Relaxed structures: Rb3LuBrCl5

In Rb3LuBrCl5, every Rb atom was replaced by Na, K or Cs. Each began in the structure of Rb3LuBrCl5, and the atoms and the lattice relaxed within its symmetry.

Rb3LuBrCl5 (P1), relaxed in r2SCAN+D3(BJ)-ATM+SOC:
10
Lattice="3.7969 2.4613 6.0217 -4.2847 2.6155 6.276 -0.1067 -4.4644 5.9235" pbc="T T T"
Rb -0.255 0.327 4.768
Rb -0.063 -4.409 6.019
Cl -2.251 0.431 7.448
Cl 1.13 1.782 7.547
Cl 0.586 -1.842 7.847
Lu -0.271 0.259 9.08
Br -1.18 2.538 10.384
Cl -1.729 -1.187 10.64
Cl 1.678 0.102 10.745
Rb -0.428 0.291 13.441

Rb3LuBrCl5 (P1), relaxed in HISS:
10
Lattice="3.9386 2.494 6.258 -4.1874 2.5924 6.3827 -0.0389 -4.4859 6.0945" pbc="T T T"
Rb -0.155 0.262 5.082
Rb -0.004 -4.429 6.176
Cl -2.172 0.423 7.764
Cl 1.211 1.804 7.752
Cl 0.705 -1.799 7.991
Lu -0.118 0.255 9.335
Br -0.989 2.521 10.694
Cl -1.485 -1.229 10.952
Cl 1.892 0.103 10.953
Rb -0.218 0.305 13.705

Na3LuBrCl5 (P1), relaxed in PBEsol:
10
Lattice="3.4766 2.1206 6.1085 -3.5567 2.1436 6.1673 -0.0208 -4.0338 6.0279" pbc="T T T"
Na -0.122 0.079 5.488
Na 0.011 -3.99 6.113
Cl 0.884 -1.779 7.587
Cl -2.081 0.186 7.586
Cl 1.121 1.775 7.582
Lu -0.018 0.066 9.129
Br -0.991 2.12 10.642
Cl -1.218 -1.555 10.72
Cl 2 -0.024 10.713
Na -0.062 0.126 12.835

Na3LuBrCl5 (P1), relaxed in r2SCAN+D3(BJ)-ATM+SOC:
10
Lattice="3.4384 2.0932 6.1565 -3.5143 2.1191 6.2135 -0.0162 -3.9974 6.0786" pbc="T T T"
Na -0.118 0.071 5.583
Na 0.016 -3.954 6.156
Cl 0.894 -1.79 7.651
Cl -2.091 0.174 7.659
Cl 1.125 1.783 7.654
Lu -0.013 0.06 9.204
Br -0.999 2.117 10.717
Cl -1.208 -1.58 10.796
Cl 2.02 -0.026 10.783
Na -0.057 0.113 12.895

Na3LuBrCl5 (P1), relaxed in HSE06:
10
Lattice="3.5085 2.1312 6.2218 -3.5821 2.1569 6.2776 -0.0152 -4.0707 6.1425" pbc="T T T"
Na -0.122 0.075 5.603
Na 0.013 -4.026 6.222
Cl 0.907 -1.795 7.727
Cl -2.088 0.174 7.724
Cl 1.127 1.793 7.731
Lu -0.01 0.059 9.297
Br -1.007 2.114 10.846
Cl -1.206 -1.585 10.913
Cl 2.024 -0.019 10.907
Na -0.053 0.117 13.061

Na3LuBrCl5 (P1), relaxed in HISS:
10
Lattice="3.4959 2.1266 6.1887 -3.57 2.151 6.2451 -0.0166 -4.0558 6.1086" pbc="T T T"
Na -0.123 0.076 5.566
Na 0.013 -4.01 6.188
Cl 0.898 -1.786 7.68
Cl -2.081 0.177 7.678
Cl 1.125 1.783 7.681
Lu -0.012 0.062 9.248
Br -0.999 2.114 10.791
Cl -1.205 -1.574 10.861
Cl 2.013 -0.019 10.855
Na -0.054 0.118 13.002

K3LuBrCl5 (P1), relaxed in PBEsol:
10
Lattice="3.7911 2.3734 6.0877 -3.9711 2.4437 6.1806 -0.0296 -4.3614 5.9603" pbc="T T T"
K -0.143 0.174 5.088
K 0.007 -4.307 6.044
Cl 1.182 1.799 7.539
Cl 0.764 -1.77 7.645
Cl -2.14 0.356 7.555
Lu -0.078 0.184 9.084
Br -0.967 2.356 10.515
Cl -1.38 -1.367 10.663
Cl 1.935 0.022 10.665
K -0.154 0.242 13.192

K3LuBrCl5 (P1), relaxed in r2SCAN+D3(BJ)-ATM+SOC:
10
Lattice="3.7782 2.3918 6.0117 -4.0165 2.4764 6.1342 -0.0459 -4.3465 5.8765" pbc="T T T"
K -0.16 0.214 4.933
K -0.003 -4.291 5.967
Cl -2.178 0.374 7.436
Cl 1.189 1.799 7.425
Cl 0.721 -1.785 7.59
Lu -0.117 0.22 8.981
Br -1.004 2.458 10.339
Cl -1.454 -1.3 10.57
Cl 1.897 0.058 10.569
K -0.216 0.256 13.167

K3LuBrCl5 (P1), relaxed in HSE06:
10
Lattice="3.8424 2.3945 6.2457 -4.0049 2.4631 6.3288 -0.0228 -4.4355 6.1236" pbc="T T T"
K -0.142 0.163 5.242
K 0.011 -4.38 6.203
Cl -2.15 0.347 7.772
Cl 1.2 1.809 7.759
Cl 0.781 -1.803 7.852
Lu -0.065 0.166 9.318
Br -0.966 2.347 10.786
Cl -1.37 -1.41 10.914
Cl 1.975 0 10.91
K -0.132 0.224 13.508

K3LuBrCl5 (P1), relaxed in HISS:
10
Lattice="3.826 2.3875 6.2061 -3.9899 2.4556 6.2901 -0.0238 -4.4132 6.0819" pbc="T T T"
K -0.142 0.165 5.206
K 0.011 -4.357 6.162
Cl -2.144 0.348 7.716
Cl 1.193 1.805 7.699
Cl 0.778 -1.791 7.797
Lu -0.067 0.171 9.259
Br -0.963 2.346 10.719
Cl 1.965 0.007 10.847
Cl -1.366 -1.399 10.852
K -0.135 0.228 13.425

Cs3LuBrCl5 (P1), relaxed in PBEsol (doubtful: two programs disagree under PBEsol):
10
Lattice="3.9303 2.5368 6.2133 -4.4401 2.7131 6.471 -0.0981 -4.5549 6.0847" pbc="T T T"
Cs -0.242 0.347 4.915
Cs -0.061 -4.498 6.173
Cl -2.244 0.495 7.716
Cl 1.137 1.799 7.824
Cl 0.561 -1.801 8.125
Lu -0.278 0.297 9.353
Br -1.164 2.572 10.667
Cl -1.751 -1.125 10.906
Cl 1.651 0.13 11.03
Cs -0.443 0.357 13.835

Cs3LuBrCl5 (P1), relaxed in r2SCAN+D3(BJ)-ATM+SOC:
10
Lattice="3.6467 2.4215 6.1117 -4.6991 2.8325 6.6321 -0.1605 -4.598 6.1316" pbc="T T T"
Cs -0.431 0.373 4.825
Cs -0.102 -4.533 6.223
Cl -2.387 0.606 7.615
Cl 1.01 1.839 8.099
Cl 0.376 -1.776 8.161
Lu -0.583 0.277 9.407
Cl -2.236 -1.21 10.73
Br -1.603 2.501 10.753
Cl 1.188 -0.023 11.236
Cs -0.85 0.301 14.021

Cs3LuBrCl5 (P1), relaxed in HSE06:
10
Lattice="3.8198 2.453 6.375 -4.567 2.756 6.7522 -0.1045 -4.6978 6.3742" pbc="T T T"
Cs -0.406 0.291 4.998
Cs -0.059 -4.632 6.447
Cl -2.234 0.568 7.926
Cl 0.53 -1.848 8.425
Cl 1.203 1.791 8.423
Lu -0.4 0.204 9.717
Cl -2.053 -1.311 11.039
Br -1.389 2.433 11.106
Cl 1.392 -0.122 11.556
Cs -0.52 0.227 14.494

Cs3LuBrCl5 (P1), relaxed in HISS:
10
Lattice="3.7727 2.434 6.3133 -4.565 2.7519 6.7124 -0.1136 -4.6629 6.3189" pbc="T T T"
Cs -0.418 0.302 4.945
Cs -0.066 -4.597 6.393
Cl -2.244 0.562 7.841
Cl 0.514 -1.841 8.37
Cl 1.174 1.791 8.353
Lu -0.427 0.211 9.64
Cl -2.081 -1.297 10.951
Br -1.425 2.434 11.009
Cl 1.347 -0.103 11.485
Cs -0.563 0.229 14.383

K3LuBrCl5 (P1), held on the lattice of Rb3LuBrCl5, relaxed in r2SCAN:
10
Lattice="3.8859 2.4915 6.1388 -4.2527 2.6193 6.3259 -0.0708 -4.4742 5.996" pbc="T T T"
K -0.206 0.25 5.161
K -0.04 -4.423 6.063
Cl -2.263 0.444 7.631
Cl 1.12 1.905 7.655
Cl 0.69 -1.712 7.756
Lu -0.192 0.272 9.198
Br -1.151 2.47 10.655
Cl -1.532 -1.295 10.788
Cl 1.833 0.13 10.819
K -0.299 0.35 13.344

K3LuBrCl5 (P1), held on the lattice of Rb3LuBrCl5, relaxed in PBEsol:
10
Lattice="3.8915 2.475 6.1347 -4.1752 2.582 6.2768 -0.0483 -4.4285 5.9712" pbc="T T T"
K -0.171 0.236 5.178
K -0.021 -4.38 6.034
Cl -2.208 0.429 7.614
Cl 1.137 1.901 7.619
Cl 0.736 -1.689 7.713
Lu -0.138 0.267 9.159
Br -1.088 2.432 10.624
Cl -1.447 -1.296 10.747
Cl 1.883 0.141 10.762
K -0.226 0.359 13.244

K3LuBrCl5 (P1), held on the lattice of Rb3LuBrCl5, relaxed in r2SCAN+D3(BJ)-ATM+SOC:
10
Lattice="3.8067 2.4662 6.0253 -4.2806 2.6173 6.2714 -0.1026 -4.4602 5.9189" pbc="T T T"
K -0.248 0.259 5.04
K -0.067 -4.408 5.992
Cl -2.311 0.439 7.497
Cl 1.079 1.89 7.554
Cl 0.638 -1.724 7.661
Lu -0.261 0.266 9.075
Br -1.239 2.475 10.494
Cl -1.629 -1.292 10.645
Cl 1.74 0.116 10.707
K -0.399 0.325 13.225

K3LuBrCl5 (P1), held on the lattice of Rb3LuBrCl5, relaxed in HSE06:
10
Lattice="3.9533 2.4991 6.3023 -4.208 2.6013 6.43 -0.0385 -4.5216 6.1482" pbc="T T T"
K -0.167 0.219 5.345
K -0.015 -4.474 6.207
Cl -2.212 0.411 7.847
Cl 0.763 -1.724 7.929
Cl 1.155 1.909 7.853
Lu -0.118 0.242 9.408
Br -1.08 2.414 10.916
Cl -1.423 -1.355 11.012
Cl 1.932 0.111 11.021
K -0.192 0.331 13.572

K3LuBrCl5 (P1), held on the lattice of Rb3LuBrCl5, relaxed in HISS:
10
Lattice="3.9372 2.4928 6.2598 -4.1893 2.5919 6.3866 -0.0398 -4.4859 6.0978" pbc="T T T"
K -0.165 0.223 5.299
K -0.015 -4.437 6.159
Cl -2.204 0.415 7.783
Cl 1.152 1.907 7.785
Cl 0.76 -1.709 7.869
Lu -0.118 0.253 9.34
Br -1.074 2.42 10.836
Cl -1.419 -1.334 10.942
Cl 1.923 0.126 10.95
K -0.194 0.344 13.485
